Relaxed structures: CuZn15

In CuZn15, one Zn atom in 45 (site 1 of 5) was replaced by Ga or Sn. All runs used one cell of 48 atoms, in which the atoms and the lattice relaxed.

CuZn15 (P-6m2), relaxed in r2SCAN:
{"group": "P-6m2", "cell": {"a": 5.394, "c": 8.766}, "sites": [["Cu", "1a", 0, 0, 0], ["Zn", "1b", 0, 0, 0.5], ["Zn", "2i", "2/3", "1/3", 0.2519], ["Zn", "3j", 0.5007, 0.0014, 0], ["Zn", "3k", 0.0022, 0.5011, 0.5], ["Zn", "6n", 0.1651, 0.3302, 0.246]]}

CuZn15 (P-6m2), relaxed in PBEsol:
{"group": "P-6m2", "cell": {"a": 5.366, "c": 8.75}, "sites": [["Cu", "1a", 0, 0, 0], ["Zn", "1b", 0, 0, 0.5], ["Zn", "2i", "2/3", "1/3", 0.2522], ["Zn", "3j", 0.5008, 0.0016, 0], ["Zn", "3k", 0.0023, 0.5012, 0.5], ["Zn", "6n", 0.1652, 0.3303, 0.246]]}

CuZn15 (P-6m2), relaxed in r2SCAN+rVV10:
{"group": "P-6m2", "cell": {"a": 5.384, "c": 8.661}, "sites": [["Cu", "1a", 0, 0, 0], ["Zn", "1b", 0, 0, 0.5], ["Zn", "2i", "2/3", "1/3", 0.2516], ["Zn", "3j", 0.5007, 0.0014, 0], ["Zn", "3k", 0.0022, 0.5011, 0.5], ["Zn", "6n", 0.1651, 0.3301, 0.2463]]}

Ga substituting for Zn (site 1 of 5) in CuZn15 (P-6m2), 1 in 45, relaxed in r2SCAN:
{"group": "R32", "cell": {"a": 9.314, "c": 26.632}, "sites": [["Cu", "3a", 0, 0, 0], ["Cu", "6c", 0, 0, 0.3327], ["Ga", "3b", 0, 0, 0.5], ["Zn", "6c", 0, 0, 0.1664], ["Zn", "9d", 0, 0.4985, 0], ["Zn", "9e", 0, 0.5021, 0.5], ["Zn", "18f", 0, 0.3332, 0.4174], ["Zn", "18f", 0.0001, 0.8348, 0.7489], ["Zn", "18f", 0.0001, 0.835, 0.0819], ["Zn", "18f", 0.0002, 0.8338, 0.586], ["Zn", "18f", 0.0007, 0.4995, 0.6661], ["Zn", "18f", 0.0027, 0.5019, 0.8332]]}

Ga substituting for Zn (site 1 of 5) in CuZn15 (P-6m2), 1 in 45, relaxed in PBEsol:
{"group": "R32", "cell": {"a": 9.272, "c": 26.552}, "sites": [["Cu", "3a", 0, 0, 0], ["Cu", "6c", 0, 0, 0.3327], ["Ga", "3b", 0, 0, 0.5], ["Zn", "6c", 0, 0, 0.1663], ["Zn", "9d", 0, 0.4986, 0], ["Zn", "9e", 0, 0.5019, 0.5], ["Zn", "18f", 0, 0.8349, 0.0819], ["Zn", "18f", 0, 0.333, 0.4176], ["Zn", "18f", 0.0001, 0.8348, 0.7489], ["Zn", "18f", 0.0002, 0.8338, 0.586], ["Zn", "18f", 0.0007, 0.4995, 0.6661], ["Zn", "18f", 0.0026, 0.5019, 0.8332]]}

Ga substituting for Zn (site 1 of 5) in CuZn15 (P-6m2), 1 in 45, relaxed in r2SCAN+rVV10:
{"group": "R32", "cell": {"a": 9.273, "c": 26.45}, "sites": [["Cu", "3a", 0, 0, 0], ["Cu", "6c", 0, 0, 0.3328], ["Ga", "3b", 0, 0, 0.5], ["Zn", "6c", 0, 0, 0.1664], ["Zn", "9d", 0, 0.4986, 0], ["Zn", "9e", 0, 0.5019, 0.5], ["Zn", "18f", 0, 0.8349, 0.918], ["Zn", "18f", 0.0001, 0.3331, 0.4175], ["Zn", "18f", 0.0002, 0.8348, 0.7489], ["Zn", "18f", 0.0002, 0.8337, 0.5858], ["Zn", "18f", 0.0007, 0.4993, 0.6662], ["Zn", "18f", 0.0028, 0.5022, 0.8332]]}

Sn substituting for Zn (site 1 of 5) in CuZn15 (P-6m2), 1 in 45, relaxed in r2SCAN:
{"group": "R32", "cell": {"a": 9.267, "c": 27.459}, "sites": [["Cu", "3b", 0, 0, 0.5], ["Cu", "6c", 0, 0, 0.1701], ["Sn", "3a", 0, 0, 0], ["Zn", "6c", 0, 0, 0.3347], ["Zn", "9d", 0, 0.5029, 0], ["Zn", "9e", 0, 0.4969, 0.5], ["Zn", "18f", 0.0003, 0.3339, 0.5845], ["Zn", "18f", 0.0006, 0.8344, 0.7505], ["Zn", "18f", 0.0012, 0.8355, 0.5812], ["Zn", "18f", 0.0017, 0.8329, 0.0903], ["Zn", "18f", 0.0019, 0.5, 0.1646], ["Zn", "18f", 0.0122, 0.5055, 0.3327]]}

Sn substituting for Zn (site 1 of 5) in CuZn15 (P-6m2), 1 in 45, relaxed in PBEsol:
{"group": "R32", "cell": {"a": 9.227, "c": 27.346}, "sites": [["Cu", "3a", 0, 0, 0], ["Cu", "6c", 0, 0, 0.3301], ["Sn", "3b", 0, 0, 0.5], ["Zn", "6c", 0, 0, 0.1654], ["Zn", "9d", 0, 0.4968, 0], ["Zn", "9e", 0, 0.5026, 0.5], ["Zn", "18f", 0.0002, 0.8343, 0.2506], ["Zn", "18f", 0.0003, 0.3327, 0.4181], ["Zn", "18f", 0.0009, 0.8354, 0.0812], ["Zn", "18f", 0.0016, 0.8328, 0.5901], ["Zn", "18f", 0.002, 0.4998, 0.6647], ["Zn", "18f", 0.0122, 0.5061, 0.8327]]}

Sn substituting for Zn (site 1 of 5) in CuZn15 (P-6m2), 1 in 45, relaxed in r2SCAN+rVV10:
{"group": "R32", "cell": {"a": 9.229, "c": 27.261}, "sites": [["Cu", "3b", 0, 0, 0.5], ["Cu", "6c", 0, 0, 0.1699], ["Sn", "3a", 0, 0, 0], ["Zn", "6c", 0, 0, 0.3345], ["Zn", "9d", 0, 0.5026, 0], ["Zn", "9e", 0, 0.4969, 0.5], ["Zn", "18f", 0.0004, 0.3328, 0.9177], ["Zn", "18f", 0.0004, 0.8342, 0.7505], ["Zn", "18f", 0.0009, 0.8354, 0.5813], ["Zn", "18f", 0.0016, 0.8328, 0.09], ["Zn", "18f", 0.0019, 0.4999, 0.1647], ["Zn", "18f", 0.0121, 0.5058, 0.3327]]}
